Relaxed structures: ZrCo4Cu

In ZrCo4Cu, one Cu atom in 4 was replaced by Pd, Cd or Au. All runs used one cell of 24 atoms, in which the atoms and the lattice relaxed.

ZrCo4Cu (F-43m), spin-polarized, relaxed in r2SCAN (our DFT code):
{"group": "F-43m", "cell": {"a": 6.735}, "sites": [["Co", "16e", 0.125, 0.125, 0.625], ["Cu", "4c", 0.25, 0.25, 0.25], ["Zr", "4a", 0, 0, 0]]}

ZrCo4Cu (F-43m), spin-polarized, relaxed in BEEF-vdW (VASP):
{"group": "F-43m", "cell": {"a": 6.779}, "sites": [["Co", "16e", 0.1245, 0.1245, 0.6245], ["Cu", "4c", 0.25, 0.25, 0.25], ["Zr", "4a", 0, 0, 0]]}

ZrCo4Cu (F-43m), spin-polarized, relaxed in HSE06 (our DFT code):
{"group": "F-43m", "cell": {"a": 6.895}, "sites": [["Co", "16e", 0.1288, 0.1288, 0.6288], ["Cu", "4c", 0.25, 0.25, 0.25], ["Zr", "4a", 0, 0, 0]]}

Pd substituting for Cu in ZrCo4Cu (F-43m), 1 in 4, spin-polarized, relaxed in r2SCAN (our DFT code):
{"group": "P-43m", "cell": {"a": 6.753}, "sites": [["Co", "4e", 0.3744, 0.3744, 0.3744], ["Co", "12i", 0.1257, 0.1257, 0.3769], ["Cu", "3c", 0, 0.5, 0.5], ["Pd", "1a", 0, 0, 0], ["Zr", "4e", 0.2497, 0.2497, 0.7503]]}

Pd substituting for Cu in ZrCo4Cu (F-43m), 1 in 4, spin-polarized, relaxed in PBEsol (our DFT code):
{"group": "P-43m", "cell": {"a": 6.668}, "sites": [["Co", "4e", 0.3742, 0.3742, 0.3742], ["Co", "12i", 0.1267, 0.1267, 0.3763], ["Cu", "3c", 0, 0.5, 0.5], ["Pd", "1a", 0, 0, 0], ["Zr", "4e", 0.2499, 0.2499, 0.7501]]}

Pd substituting for Cu in ZrCo4Cu (F-43m), 1 in 4, spin-polarized, relaxed in BEEF-vdW (VASP):
{"group": "P-43m", "cell": {"a": 6.799}, "sites": [["Co", "4e", 0.3744, 0.3744, 0.3744], ["Co", "12i", 0.1264, 0.1264, 0.3766], ["Cu", "3c", 0, 0.5, 0.5], ["Pd", "1a", 0, 0, 0], ["Zr", "4e", 0.2496, 0.2496, 0.7504]]}

Pd substituting for Cu in ZrCo4Cu (F-43m), 1 in 4, spin-polarized, relaxed in HSE06 (our DFT code):
{"group": "P-43m", "cell": {"a": 6.889}, "sites": [["Co", "4e", 0.3775, 0.3775, 0.3775], ["Co", "12i", 0.1201, 0.1201, 0.3757], ["Cu", "3c", 0, 0.5, 0.5], ["Pd", "1a", 0, 0, 0], ["Zr", "4e", 0.2477, 0.2477, 0.7523]]}

Cd substituting for Cu in ZrCo4Cu (F-43m), 1 in 4, spin-polarized, relaxed in r2SCAN (our DFT code):
{"group": "P-43m", "cell": {"a": 6.78}, "sites": [["Cd", "1a", 0, 0, 0], ["Co", "4e", 0.3758, 0.3758, 0.3758], ["Co", "12i", 0.1277, 0.1277, 0.3801], ["Cu", "3c", 0, 0.5, 0.5], ["Zr", "4e", 0.2553, 0.2553, 0.7447]]}

Cd substituting for Cu in ZrCo4Cu (F-43m), 1 in 4, spin-polarized, relaxed in PBEsol (our DFT code):
{"group": "P-43m", "cell": {"a": 6.679}, "sites": [["Cd", "1a", 0, 0, 0], ["Co", "4e", 0.3745, 0.3745, 0.3745], ["Co", "12i", 0.128, 0.128, 0.379], ["Cu", "3c", 0, 0.5, 0.5], ["Zr", "4e", 0.2552, 0.2552, 0.7448]]}

Cd substituting for Cu in ZrCo4Cu (F-43m), 1 in 4, spin-polarized, relaxed in BEEF-vdW (VASP):
{"group": "P-43m", "cell": {"a": 6.82}, "sites": [["Cd", "1a", 0, 0, 0], ["Co", "4e", 0.3748, 0.3748, 0.3748], ["Co", "12i", 0.1277, 0.1277, 0.3793], ["Cu", "3c", 0, 0.5, 0.5], ["Zr", "4e", 0.2555, 0.2555, 0.7445]]}

Au substituting for Cu in ZrCo4Cu (F-43m), 1 in 4, spin-polarized, relaxed in r2SCAN (our DFT code):
{"group": "P-43m", "cell": {"a": 6.767}, "sites": [["Au", "1a", 0, 0, 0], ["Co", "4e", 0.375, 0.375, 0.375], ["Co", "12i", 0.1265, 0.1265, 0.3785], ["Cu", "3c", 0, 0.5, 0.5], ["Zr", "4e", 0.2512, 0.2512, 0.7488]]}

Au substituting for Cu in ZrCo4Cu (F-43m), 1 in 4, spin-polarized, relaxed in PBEsol (our DFT code):
{"group": "P-43m", "cell": {"a": 6.675}, "sites": [["Au", "1a", 0, 0, 0], ["Co", "4e", 0.3745, 0.3745, 0.3745], ["Co", "12i", 0.1277, 0.1277, 0.3783], ["Cu", "3c", 0, 0.5, 0.5], ["Zr", "4e", 0.2517, 0.2517, 0.7483]]}

Au substituting for Cu in ZrCo4Cu (F-43m), 1 in 4, spin-polarized, relaxed in BEEF-vdW (VASP):
{"group": "P-43m", "cell": {"a": 6.81}, "sites": [["Au", "1a", 0, 0, 0], ["Co", "4e", 0.3748, 0.3748, 0.3748], ["Co", "12i", 0.1274, 0.1274, 0.3786], ["Cu", "3c", 0, 0.5, 0.5], ["Zr", "4e", 0.2516, 0.2516, 0.7484]]}

Au substituting for Cu in ZrCo4Cu (F-43m), 1 in 4, spin-polarized, relaxed in HSE06 (our DFT code):
{"group": "P-43m", "cell": {"a": 6.911}, "sites": [["Au", "1a", 0, 0, 0], ["Co", "4e", 0.3783, 0.3783, 0.3783], ["Co", "12i", 0.1204, 0.1204, 0.3765], ["Cu", "3c", 0, 0.5, 0.5], ["Zr", "4e", 0.2497, 0.2497, 0.7503]]}
